Relaxed structures: RhCo3Pt

Biaxial strain was applied to RhCo3Pt in the (0001) plane. Positive strain is tensile. The atoms and the rest of the lattice relaxed, so that the only stress is the imposed one.

RhCo3Pt (R3m), -0.8% biaxial strain in the (0001) plane, spin-polarized, relaxed in PBEsol (VASP):
{"group": "R3m", "cell": {"a": 2.591, "c": 31.288}, "sites": [["Co", "3a", 0, 0, 0.0001], ["Co", "3a", 0, 0, 0.3957], ["Co", "3a", 0, 0, 0.606], ["Pt", "3a", 0, 0, 0.2036], ["Rh", "3a", 0, 0, 0.7946]]}

RhCo3Pt (R3m), +0.8% biaxial strain in the (0001) plane, spin-polarized, relaxed in PBEsol (VASP):
{"group": "R3m", "cell": {"a": 2.633, "c": 30.986}, "sites": [["Co", "3a", 0, 0, 0.0001], ["Co", "3a", 0, 0, 0.3956], ["Co", "3a", 0, 0, 0.606], ["Pt", "3a", 0, 0, 0.2037], ["Rh", "3a", 0, 0, 0.7946]]}

RhCo3Pt (R3m), +1.6% biaxial strain in the (0001) plane, spin-polarized, relaxed in PBEsol (VASP):
{"group": "R3m", "cell": {"a": 2.654, "c": 30.834}, "sites": [["Co", "3a", 0, 0, 0.0001], ["Co", "3a", 0, 0, 0.3956], ["Co", "3a", 0, 0, 0.606], ["Pt", "3a", 0, 0, 0.2037], ["Rh", "3a", 0, 0, 0.7946]]}

RhCo3Pt (R3m), +1.6% biaxial strain in the (0001) plane, other dimensions held, spin-polarized, relaxed in PBEsol (VASP):
{"group": "R3m", "cell": {"a": 2.654, "c": 31.136}, "sites": [["Co", "3a", 0, 0, 0.0001], ["Co", "3a", 0, 0, 0.3957], ["Co", "3a", 0, 0, 0.6059], ["Pt", "3a", 0, 0, 0.2037], ["Rh", "3a", 0, 0, 0.7946]]}
